PtAg2Cu4Al (Pmm2)

This crystal was modelled from NiAg2Cu4Al (Pmm2; itself made from Cu3Al by substitution) by replacing Ni by Pt.

Method
Structure relaxed by PBEsol in the program VASP. Relaxed separately: the machine-learned potential SevenNet-l3i5.

Computing times, on virtual CPUs of a shared server
Method | k-points | One run
PBEsol (VASP) | 9×8×9 | 2.7 min on 4 CPUs
r2SCAN (VASP) | 9×8×9 | 5.4 min on 8 CPUs
SevenNet-l3i5 | n/a | under 1 s on 1 CPU
One run is the wall time to compute the 8-atom cell from scratch, at fixed geometry with those k-points, plus any analysis of its bands, orbitals and charges, which differs between methods.

The density of states is a broadened average over interpolated bands, and can be 20% or more from the value at the Fermi level itself.

Structure
The crystal is orthorhombic (Pmm2). Its primitive cell in POSCAR format:
PtAg2Cu4Al
1.0
4.2813 0 0
0 5.386 0
0 0 4.733
Al Pt Cu Ag
1 1 4 2
Direct
0 0 0.6464
0.5 0.5 0.3372
0 0.5 0.6543
0.5 0 0.3325
0 0.2475 0.1759
0 0.7525 0.1759
0.5 0.2469 0.8389
0.5 0.7531 0.8389

Properties
Property | PBEsol | SevenNet-l3i5
Formation energy (eV/atom) | −0.053 | −0.041
Volume per atom (Å³) | 13.64 | 14.24
Bulk modulus (GPa) | n/a | 140
Density of states at E_F (states/eV per atom) | 0.34 | n/a

It has no band gap in PBEsol.

Stability
At 0 K, SevenNet-l3i5 finds no imaginary vibration in a supercell of 64 atoms.